Relaxed structures: Zr2TaNbN4

The amount of Sc in Zr2TaNbN4 was varied, by putting it in place of one Zr atom (site 1 of 2) in cells of 32 and 16 atoms. In each cell the atoms and the lattice relaxed.

Sc substituting for Zr (site 1 of 2) in Zr2TaNbN4 (Pmm2), 12.5% Sc, relaxed in r2SCAN (VASP):
{"group": "Fmm2", "cell": {"a": 11.025, "b": 12.244, "c": 10.673}, "sites": [["N", "8d", 0.1224, 0, 0.3813], ["N", "8d", 0.123, 0, 0.8802], ["N", "16e", 0.1226, 0.2499, 0.3802], ["N", "16e", 0.1253, 0.125, 0.1191], ["N", "16e", 0.1261, 0.1249, 0.6197], ["Nb", "8b", 0.25, 0.25, 0.0411], ["Nb", "8d", 0.2487, 0, 0.0417], ["Sc", "4a", 0, 0, 0.2069], ["Ta", "8c", 0, 0.1242, 0.4604], ["Ta", "8c", 0, 0.1264, 0.96], ["Zr", "4a", 0, 0, 0.7071], ["Zr", "8c", 0, 0.2494, 0.2056], ["Zr", "16e", 0.2487, 0.1247, 0.2923]]}

Sc substituting for Zr (site 1 of 2) in Zr2TaNbN4 (Pmm2), 12.5% Sc, relaxed in PBEsol (VASP):
{"group": "Fmm2", "cell": {"a": 10.916, "b": 12.177, "c": 10.612}, "sites": [["N", "8d", 0.1226, 0, 0.3812], ["N", "8d", 0.1231, 0, 0.8803], ["N", "16e", 0.1228, 0.25, 0.8805], ["N", "16e", 0.1257, 0.1248, 0.1191], ["N", "16e", 0.1264, 0.1249, 0.6195], ["Nb", "8b", 0.25, 0.25, 0.041], ["Nb", "8d", 0.2489, 0, 0.0415], ["Sc", "4a", 0, 0, 0.2071], ["Ta", "8c", 0, 0.1244, 0.4599], ["Ta", "8c", 0, 0.1257, 0.9601], ["Zr", "4a", 0, 0, 0.7072], ["Zr", "8c", 0, 0.2493, 0.2062], ["Zr", "16e", 0.2487, 0.1247, 0.2922]]}

Sc substituting for Zr (site 1 of 2) in Zr2TaNbN4 (Pmm2), 25% Sc, relaxed in r2SCAN (VASP):
{"group": "Fmm2", "cell": {"a": 6.115, "b": 10.981, "c": 10.686}, "sites": [["N", "8c", 0, 0.1222, 0.245], ["N", "8c", 0, 0.1226, 0.7443], ["N", "16e", 0.2498, 0.1255, 0.5054], ["Nb", "8c", 0, 0.2491, 0.0838], ["Sc", "4a", 0, 0, 0.9183], ["Ta", "8d", 0.2465, 0, 0.6639], ["Zr", "4a", 0, 0, 0.4194], ["Zr", "8b", 0.25, 0.25, 0.3332]]}

Sc substituting for Zr (site 1 of 2) in Zr2TaNbN4 (Pmm2), 25% Sc, relaxed in PBEsol (VASP):
{"group": "Fmm2", "cell": {"a": 6.083, "b": 10.873, "c": 10.62}, "sites": [["N", "8c", 0, 0.1224, 0.2447], ["N", "8c", 0, 0.1228, 0.7443], ["N", "16e", 0.25, 0.1259, 0.0055], ["Nb", "8c", 0, 0.2493, 0.0838], ["Sc", "4a", 0, 0, 0.9181], ["Ta", "8d", 0.2476, 0, 0.6644], ["Zr", "4a", 0, 0, 0.4189], ["Zr", "8b", 0.25, 0.25, 0.3332]]}
